Relaxed structures: Zr6AuAg

In Zr6AuAg, one Ag atom in 4 was replaced by Ni or Zn. All runs used one cell of 32 atoms, in which the atoms and the lattice relaxed.

Ni substituting for Ag in Zr6AuAg (Pm-3), 1 in 4, relaxed in r2SCAN (VASP):
{"group": "Im-3", "cell": {"a": 11.019}, "sites": [["Ag", "6b", 0, 0, 0.5], ["Au", "8c", 0.25, 0.25, 0.25], ["Ni", "2a", 0, 0, 0], ["Zr", "24g", 0, 0.1249, 0.2452], ["Zr", "24g", 0, 0.3745, 0.25]]}

Ni substituting for Ag in Zr6AuAg (Pm-3), 1 in 4, relaxed in PBEsol (VASP):
{"group": "Im-3", "cell": {"a": 10.894}, "sites": [["Ag", "6b", 0, 0, 0.5], ["Au", "8c", 0.25, 0.25, 0.25], ["Ni", "2a", 0, 0, 0], ["Zr", "24g", 0, 0.1248, 0.2451], ["Zr", "24g", 0, 0.3746, 0.25]]}

Zn substituting for Ag in Zr6AuAg (Pm-3), 1 in 4, relaxed in r2SCAN (VASP):
{"group": "Im-3", "cell": {"a": 11.04}, "sites": [["Ag", "6b", 0, 0, 0.5], ["Au", "8c", 0.25, 0.25, 0.25], ["Zn", "2a", 0, 0, 0], ["Zr", "24g", 0, 0.1253, 0.249], ["Zr", "24g", 0, 0.3738, 0.2505]]}

Zn substituting for Ag in Zr6AuAg (Pm-3), 1 in 4, relaxed in PBEsol (VASP):
{"group": "Im-3", "cell": {"a": 10.913}, "sites": [["Ag", "6b", 0, 0, 0.5], ["Au", "8c", 0.25, 0.25, 0.25], ["Zn", "2a", 0, 0, 0], ["Zr", "24g", 0, 0.1251, 0.2488], ["Zr", "24g", 0, 0.374, 0.2507]]}
